Relaxed structures: Sn2PtSe6

Sheets with different numbers of (0001) layers were taken from layered Sn2PtSe6, stacked as in the bulk. Each sheet stands free in vacuum, and its atoms and in-plane lattice relaxed.

Sn2PtSe6 (R-3), relaxed in r2SCAN+rVV10 (VASP) (doubtful: two programs disagree under rev-vdW-DF2):
{"group": "R-3", "cell": {"a": 6.558, "c": 18.076}, "sites": [["Pt", "3a", 0, 0, 0], ["Se", "18f", 0.0045, 0.6926, 0.0823], ["Sn", "6c", 0, 0, 0.3315]]}

Sn2PtSe6 (R-3), relaxed in rev-vdW-DF2 (Quantum ESPRESSO) (doubtful: two programs disagree under rev-vdW-DF2):
{"group": "R-3", "cell": {"a": 6.605, "c": 17.723}, "sites": [["Pt", "3a", 0, 0, 0], ["Se", "18f", 0.0055, 0.6943, 0.0841], ["Sn", "6c", 0, 0, 0.331]]}

Sn2PtSe6 (R-3), relaxed in vdW-DF3-opt2 (Quantum ESPRESSO):
{"group": "R-3", "cell": {"a": 6.618, "c": 17.297}, "sites": [["Pt", "3a", 0, 0, 0], ["Se", "18f", 0.0072, 0.3112, 0.0862], ["Sn", "6c", 0, 0, 0.3302]]}

A sheet of Sn2PtSe6 (R-3), 1 layer, relaxed in r2SCAN+rVV10 (VASP):
9
Lattice="6.5289 0 0 -3.2644 5.6542 0 0 0 15.9987" pbc="T T F"
Se 2.022 0 6.505
Se -1.011 1.751 6.505
Se 2.254 3.903 6.505
Pt 0 0 7.999
Sn 3.264 1.885 7.999
Sn 0 3.769 7.999
Se 4.507 0 9.494
Se 1.011 1.751 9.494
Se -2.254 3.903 9.494

A sheet of Sn2PtSe6 (R-3), 1 layer, relaxed in rev-vdW-DF2 (Quantum ESPRESSO):
9
Lattice="6.559 0 0 -3.2795 5.6802 0 0 0 15.9987" pbc="T T F"
Se 2.024 0 6.501
Se -1.012 1.753 6.501
Se 2.268 3.928 6.501
Pt 0 0 7.999
Sn 3.279 1.893 7.999
Sn 0 3.787 7.999
Se 4.535 0 9.498
Se 1.012 1.753 9.498
Se -2.268 3.928 9.498

A sheet of Sn2PtSe6 (R-3), 1 layer, relaxed in vdW-DF3-opt2 (Quantum ESPRESSO):
9
Lattice="6.5517 0 0 -3.2758 5.6739 0 0 0 15.9987" pbc="T T F"
Se 2.017 0 6.495
Se -1.009 1.747 6.495
Se 2.267 3.927 6.495
Pt 0 0 7.999
Sn 3.276 1.891 7.999
Sn 0 3.783 7.999
Se 4.534 0 9.504
Se 1.009 1.747 9.504
Se -2.267 3.927 9.504

A sheet of Sn2PtSe6 (R-3), 1 layer, relaxed in LDA (VASP):
9
Lattice="6.4701 0 0 -3.235 5.6033 0 0 0 15.9987" pbc="T T F"
Se 1.993 0 6.512
Se -0.997 1.726 6.512
Se 2.238 3.877 6.512
Pt 0 0 7.999
Sn 3.235 1.868 7.999
Sn 0 3.736 7.999
Se 4.477 0 9.487
Se 0.997 1.726 9.487
Se -2.238 3.877 9.487

A sheet of Sn2PtSe6 (R-3), 2 layers, relaxed in r2SCAN+rVV10 (VASP) (doubtful: two programs disagree under rev-vdW-DF2):
18
Lattice="6.54 0 0 -3.27 5.6638 0 0 0 21.8031" pbc="T T F"
Se 2.022 0.01 6.374
Se 5.521 1.746 6.374
Se 2.268 3.908 6.374
Sn 0 3.776 7.849
Pt 0 0 7.87
Sn 3.27 1.888 7.878
Se 1.002 1.763 9.358
Se -2.244 3.914 9.358
Se 1.242 5.65 9.358
Se 2.268 0.124 12.445
Se 5.298 1.902 12.445
Se 2.244 3.637 12.445
Sn 0 0 13.925
Pt 3.27 1.888 13.933
Sn 0 3.776 13.955
Se 4.289 0.142 15.429
Se 1.248 1.878 15.429
Se 4.272 3.644 15.429

A sheet of Sn2PtSe6 (R-3), 2 layers, relaxed in rev-vdW-DF2 (Quantum ESPRESSO) (doubtful: two programs disagree under rev-vdW-DF2):
18
Lattice="6.5804 0 0 -3.2902 5.6988 0 0 0 21.8031" pbc="T T F"
Se 2.023 0.014 6.44
Se 5.556 1.745 6.44
Se 2.291 3.939 6.44
Pt 0 0 7.942
Sn 0 3.799 7.907
Sn 3.29 1.9 7.95
Se 1.001 1.773 9.429
Se -2.255 3.945 9.429
Se 1.254 5.679 9.429
Se 2.289 0.127 12.374
Se 5.326 1.919 12.374
Se 2.255 3.653 12.374
Sn 0 0 13.853
Pt 3.29 1.9 13.861
Sn 0 3.799 13.896
Se 4.314 0.155 15.363
Se 1.267 1.885 15.363
Se 4.289 3.659 15.363

A sheet of Sn2PtSe6 (R-3), 2 layers, relaxed in vdW-DF3-opt2 (Quantum ESPRESSO):
18
Lattice="6.5785 0 0 -3.2892 5.6971 0 0 0 21.8031" pbc="T T F"
Se 2.017 0.017 6.465
Se 5.555 1.738 6.465
Se 2.296 3.942 6.465
Sn 0 3.798 7.932
Pt 0 0 7.974
Sn 3.289 1.899 7.982
Se 0.996 1.772 9.465
Se -2.253 3.949 9.465
Se 1.257 5.674 9.465
Se 2.293 0.128 12.338
Se 5.321 1.922 12.338
Se 2.253 3.647 12.338
Sn 0 0 13.821
Pt 3.289 1.899 13.829
Sn 0 3.798 13.871
Se 4.312 0.161 15.338
Se 1.273 1.882 15.338
Se 4.283 3.654 15.338

A sheet of Sn2PtSe6 (R-3), 2 layers, relaxed in LDA (VASP):
18
Lattice="6.514 0 0 -3.257 5.6413 0 0 0 21.8031" pbc="T T F"
Se 1.99 0.024 6.64
Se 5.498 1.711 6.64
Se 2.283 3.906 6.64
Pt 0 0 8.138
Sn 3.257 1.88 8.139
Sn 0 3.761 8.066
Se 0.982 1.766 9.601
Se -2.218 3.908 9.601
Se 1.237 5.608 9.601
Se 2.275 0.114 12.202
Se 5.277 1.913 12.202
Se 2.218 3.614 12.202
Sn 0 0 13.664
Pt 3.257 1.88 13.665
Sn 0 3.761 13.737
Se 4.273 0.17 15.163
Se 1.267 1.856 15.163
Se 4.231 3.616 15.163
